Relaxed structures: In2Al2PAs3

One point defect at a time was put into In2Al2PAs3: P-on-In antisite (site 2 of 2); As-on-In antisite (site 2 of 2). The perfect cell has 32 atoms. Its lattice was held, and the atoms relaxed.

In2Al2PAs3 (P3m1), relaxed in mBEEF (VASP):
{"group": "P3m1", "cell": {"a": 4.116, "c": 13.583}, "sites": [["Al", "1a", 0, 0, 0.7386], ["Al", "1c", "2/3", "1/3", 0.5124], ["As", "1a", 0, 0, 0.4547], ["As", "1a", 0, 0, 0.9193], ["As", "1c", "2/3", "1/3", 0.1864], ["In", "1a", 0, 0, 0.2595], ["In", "1c", "2/3", "1/3", 0.9934], ["P", "1c", "2/3", "1/3", 0.6877]]}

A neutral P-on-In antisite (site 2 of 2) in In2Al2PAs3 (P3m1), 32-atom cell, relaxed in HSE06 (VASP):
{"group": "P3m1", "cell": {"a": 8.228, "c": 13.574}, "sites": [["Al", "1a", 0, 0, 0.7289], ["Al", "1b", "1/3", "2/3", 0.5115], ["Al", "3d", 0.3302, 0.1651, 0.5148], ["Al", "3d", 0.5001, 0.0001, 0.7394], ["As", "1a", 0, 0, 0.4659], ["As", "1a", 0, 0, 0.9124], ["As", "1b", "1/3", "2/3", 0.1863], ["As", "3d", 0.0008, 0.5004, 0.9204], ["As", "3d", 0.315, 0.1575, 0.1848], ["As", "3d", 0.5009, 0.0018, 0.4558], ["In", "1b", "1/3", "2/3", 0.9931], ["In", "3d", 0.0017, 0.5009, 0.2619], ["In", "3d", 0.3294, 0.1647, 0.9897], ["P", "1a", 0, 0, 0.2522], ["P", "1b", "1/3", "2/3", 0.6877], ["P", "3d", 0.3378, 0.1689, 0.6899]]}

A neutral P-on-In antisite (site 2 of 2) in In2Al2PAs3 (P3m1), 32-atom cell, relaxed in PBEsol (GPAW):
{"group": "P3m1", "cell": {"a": 8.215, "c": 13.539}, "sites": [["Al", "1b", "1/3", "2/3", 0.7331], ["Al", "1c", "2/3", "1/3", 0.5115], ["Al", "3d", 0.1678, 0.3356, 0.5128], ["Al", "3d", 0.3334, 0.1667, 0.7384], ["As", "1b", "1/3", "2/3", 0.4571], ["As", "1b", "1/3", "2/3", 0.9159], ["As", "1c", "2/3", "1/3", 0.1856], ["As", "3d", 0.1746, 0.3491, 0.1874], ["As", "3d", 0.3324, 0.1662, 0.455], ["As", "3d", 0.3329, 0.1665, 0.9202], ["In", "1c", "2/3", "1/3", 0.9926], ["In", "3d", 0.1678, 0.3356, 0.9925], ["In", "3d", 0.3344, 0.1672, 0.261], ["P", "1b", "1/3", "2/3", 0.2557], ["P", "1c", "2/3", "1/3", 0.6879], ["P", "3d", 0.1657, 0.3313, 0.6889]]}

A neutral P-on-In antisite (site 2 of 2) in In2Al2PAs3 (P3m1), 32-atom cell, relaxed in r2SCAN (VASP):
{"group": "P3m1", "cell": {"a": 8.229, "c": 13.594}, "sites": [["Al", "1a", 0, 0, 0.7332], ["Al", "1b", "1/3", "2/3", 0.5117], ["Al", "3d", 0.3301, 0.1651, 0.5139], ["Al", "3d", 0.5001, 0.0002, 0.7389], ["As", "1a", 0, 0, 0.4616], ["As", "1a", 0, 0, 0.915], ["As", "1b", "1/3", "2/3", 0.1858], ["As", "3d", 0.0005, 0.5002, 0.9194], ["As", "3d", 0.3173, 0.1587, 0.1859], ["As", "3d", 0.5007, 0.0014, 0.4558], ["In", "1b", "1/3", "2/3", 0.9929], ["In", "3d", 0.0015, 0.5007, 0.2618], ["In", "3d", 0.3313, 0.1656, 0.9911], ["P", "1a", 0, 0, 0.2526], ["P", "1b", "1/3", "2/3", 0.6875], ["P", "3d", 0.336, 0.168, 0.6891]]}

A neutral As-on-In antisite (site 2 of 2) in In2Al2PAs3 (P3m1), 32-atom cell, relaxed in HSE06 (VASP):
{"group": "P3m1", "cell": {"a": 8.228, "c": 13.574}, "sites": [["Al", "1b", "1/3", "2/3", 0.7318], ["Al", "1c", "2/3", "1/3", 0.5114], ["Al", "3d", 0.1675, 0.335, 0.5147], ["Al", "3d", 0.3336, 0.1668, 0.7389], ["As", "1b", "1/3", "2/3", 0.257], ["As", "1b", "1/3", "2/3", 0.4663], ["As", "1b", "1/3", "2/3", 0.9146], ["As", "1c", "2/3", "1/3", 0.187], ["As", "3d", 0.1704, 0.3407, 0.1837], ["As", "3d", 0.3319, 0.166, 0.4555], ["As", "3d", 0.3351, 0.1676, 0.9195], ["In", "1c", "2/3", "1/3", 0.994], ["In", "3d", 0.1674, 0.3349, 0.9894], ["In", "3d", 0.334, 0.167, 0.2614], ["P", "1c", "2/3", "1/3", 0.6872], ["P", "3d", 0.1649, 0.3298, 0.6897]]}

A neutral As-on-In antisite (site 2 of 2) in In2Al2PAs3 (P3m1), 32-atom cell, relaxed in PBEsol (GPAW):
{"group": "P3m1", "cell": {"a": 8.215, "c": 13.539}, "sites": [["Al", "1a", 0, 0, 0.7325], ["Al", "1b", "1/3", "2/3", 0.5113], ["Al", "3d", 0.0004, 0.5002, 0.7384], ["Al", "3d", 0.3327, 0.1664, 0.5138], ["As", "1a", 0, 0, 0.2587], ["As", "1a", 0, 0, 0.4629], ["As", "1a", 0, 0, 0.9156], ["As", "1b", "1/3", "2/3", 0.1868], ["As", "3d", 0.0013, 0.5007, 0.9198], ["As", "3d", 0.3273, 0.1636, 0.1847], ["As", "3d", 0.5005, 0.001, 0.4549], ["In", "1b", "1/3", "2/3", 0.9941], ["In", "3d", 0.0004, 0.5002, 0.2609], ["In", "3d", 0.3321, 0.166, 0.9907], ["P", "1b", "1/3", "2/3", 0.6875], ["P", "3d", 0.3361, 0.168, 0.6896]]}

A neutral As-on-In antisite (site 2 of 2) in In2Al2PAs3 (P3m1), 32-atom cell, relaxed in r2SCAN (VASP):
{"group": "P3m1", "cell": {"a": 8.229, "c": 13.594}, "sites": [["Al", "1a", 0, 0, 0.7336], ["Al", "1b", "1/3", "2/3", 0.5116], ["Al", "3d", 0.0002, 0.5001, 0.7388], ["Al", "3d", 0.3318, 0.1659, 0.5144], ["As", "1a", 0, 0, 0.257], ["As", "1a", 0, 0, 0.4649], ["As", "1a", 0, 0, 0.9154], ["As", "1b", "1/3", "2/3", 0.1867], ["As", "3d", 0.0016, 0.5008, 0.9189], ["As", "3d", 0.3273, 0.1636, 0.184], ["As", "3d", 0.5006, 0.0012, 0.4556], ["In", "1b", "1/3", "2/3", 0.9939], ["In", "3d", 0.0007, 0.5004, 0.2616], ["In", "3d", 0.3324, 0.1662, 0.99], ["P", "1b", "1/3", "2/3", 0.6871], ["P", "3d", 0.3362, 0.1681, 0.6893]]}

A neutral As-on-In antisite (site 2 of 2) in In2Al2PAs3 (P3m1), 32-atom cell, relaxed in mBEEF (VASP):
{"group": "P3m1", "cell": {"a": 8.232, "c": 13.583}, "sites": [["Al", "1a", 0, 0, 0.7331], ["Al", "1b", "1/3", "2/3", 0.5119], ["Al", "3d", 0.0003, 0.5002, 0.7392], ["Al", "3d", 0.332, 0.166, 0.5151], ["As", "1a", 0, 0, 0.2572], ["As", "1a", 0, 0, 0.4663], ["As", "1a", 0, 0, 0.9149], ["As", "1b", "1/3", "2/3", 0.1874], ["As", "3d", 0.0025, 0.5012, 0.9193], ["As", "3d", 0.3247, 0.1624, 0.1835], ["As", "3d", 0.5007, 0.0013, 0.4556], ["In", "1b", "1/3", "2/3", 0.9946], ["In", "3d", 0.3325, 0.1663, 0.9885], ["In", "3d", 0.5002, 0.0003, 0.2603], ["P", "1b", "1/3", "2/3", 0.6874], ["P", "3d", 0.3366, 0.1683, 0.6901]]}
